Relaxed structures: AuGa2

In AuGa2, every Ga atom was replaced by Al, In or Sb. Each began in the structure of AuGa2, and the atoms and the lattice relaxed within its symmetry.

AuGa2 (Fm-3m), relaxed in revPBE+D3(BJ) (Quantum ESPRESSO):
{"group": "Fm-3m", "cell": {"a": 6.085}, "sites": [["Au", "4a", 0, 0, 0], ["Ga", "8c", 0.25, 0.25, 0.25]]}

AuGa2 (Fm-3m), relaxed in PBE (SIESTA):
{"group": "Fm-3m", "cell": {"a": 6.257}, "sites": [["Au", "4a", 0, 0, 0], ["Ga", "8c", 0.25, 0.25, 0.25]]}

AuAl2 (Fm-3m), relaxed in revPBE+D3(BJ) (Quantum ESPRESSO):
{"group": "Fm-3m", "cell": {"a": 5.941}, "sites": [["Al", "8c", 0.25, 0.25, 0.25], ["Au", "4a", 0, 0, 0]]}

AuAl2 (Fm-3m), relaxed in PBE (SIESTA):
{"group": "Fm-3m", "cell": {"a": 6.093}, "sites": [["Al", "8c", 0.25, 0.25, 0.25], ["Au", "4a", 0, 0, 0]]}

AuIn2 (Fm-3m), relaxed in revPBE+D3(BJ) (Quantum ESPRESSO):
{"group": "Fm-3m", "cell": {"a": 6.549}, "sites": [["Au", "4a", 0, 0, 0], ["In", "8c", 0.25, 0.25, 0.25]]}

AuSb2 (Fm-3m), unstable to distortion according to a learned potential, relaxed in revPBE+D3(BJ) (Quantum ESPRESSO):
{"group": "Fm-3m", "cell": {"a": 6.74}, "sites": [["Au", "4a", 0, 0, 0], ["Sb", "8c", 0.25, 0.25, 0.25]]}

AuSb2 (Fm-3m), unstable to distortion according to a learned potential, relaxed in PBE (SIESTA):
{"group": "Fm-3m", "cell": {"a": 6.928}, "sites": [["Au", "4a", 0, 0, 0], ["Sb", "8c", 0.25, 0.25, 0.25]]}

AuSb2 (Fm-3m), held on the lattice of AuGa2, relaxed in PBEsol (VASP):
{"group": "Fm-3m", "cell": {"a": 6.083}, "sites": [["Au", "4a", 0, 0, 0], ["Sb", "8c", 0.25, 0.25, 0.25]]}

AuSb2 (Fm-3m), held on the lattice of AuGa2, relaxed in revPBE+D3(BJ) (Quantum ESPRESSO):
{"group": "Fm-3m", "cell": {"a": 6.084}, "sites": [["Au", "4a", 0, 0, 0], ["Sb", "8c", 0.25, 0.25, 0.25]]}

AuSb2 (Fm-3m), held on the lattice of AuGa2, relaxed in PBE (SIESTA):
{"group": "Fm-3m", "cell": {"a": 6.257}, "sites": [["Au", "4a", 0, 0, 0], ["Sb", "8c", 0.25, 0.25, 0.25]]}
